Cubic Mo12Co3Ir from first principles

Mo12Co3Ir was built from Mo3Ir (Pm-3n) by replacing 75% of the Ir by Co in an ordered pattern.

We optimised the atoms and lattice with plane-wave r2SCAN in VASP, keeping the symmetry. For comparison we relaxed it with PBEsol (Quantum ESPRESSO) and the machine-learned potential PET-OMat-S.

Computing times, on virtual CPUs of a shared AMD EPYC server
Method | k-points | One run
r2SCAN (VASP) | 6×6×6 | not given
PBEsol (Quantum ESPRESSO) | 6×6×6 | 6.4 min on 16 CPUs
PET-OMat-S | n/a | under 1 s on 1 CPU
PBEsol+DMFT (w2dynamics) | 6×6×6 | not given
One run is the wall time to compute the 16-atom cell from scratch, at fixed geometry with those k-points, plus any analysis of its bands, orbitals and charges, which differs between methods. DMFT's k-points and times are for primitive cells, which can have fewer atoms, and one run covers its bands and all the iterations of its loop.

r2SCAN tends to overstate a metal's moments. The spins were started parallel, and another order may lie lower.

The crystal is cubic (Fm-3). Its primitive cell in fractional coordinates:
a, b, c = 6.936, 6.936, 6.936 Å; α, β, γ = 90°, 60°, 60°
Mo 0.2487 0.129 0.1223
Mo 0.2487 0.6223 0.629
Mo 0.7513 0.8777 0.871
Mo 0.7513 0.371 0.3777
Mo 0.5 0.129 0.3777
Mo 0.5 0.6223 0.871
Mo 0.5 0.8777 0.629
Mo 0.5 0.371 0.1223
Mo 0.0066 0.6223 0.1223
Mo 0.9934 0.129 0.629
Mo 0.0066 0.371 0.871
Mo 0.9934 0.8777 0.3777
Co 0 0 0
Co 0 0.5 0.5
Co 0.5 0.25 0.75
Ir 0.5 0.75 0.25

At 0 K, PET-OMat-S finds no imaginary vibration at the zone centre. In r2SCAN it is unstable against its elements.

Property | Method and value
Formation energy (eV/atom) | r2SCAN gives 0.045, PBEsol gives 0.021, PET-OMat-S gives 0.016
Spin moment per atom (μB) | r2SCAN gives 0.43, PBEsol gives 0.27
Volume per atom (Å³) | r2SCAN gives 14.75, PBEsol gives 14.32, PET-OMat-S gives 14.73
Bulk modulus (GPa) | PET-OMat-S gives 254

It has no band gap in r2SCAN, and the states at the Fermi level are mainly Mo d and Co d. Dynamical mean-field theory (PBEsol+DMFT in w2dynamics; U = 7.3 eV and J = 0.88 eV on Co d; U = 3.2 eV and J = 0.53 eV on Mo d) describes the paramagnet at 600 K. Such results depend on U and J. The paramagnet is a Fermi liquid. It has a mass enhancement of 1.4 and no large unscreened d moment.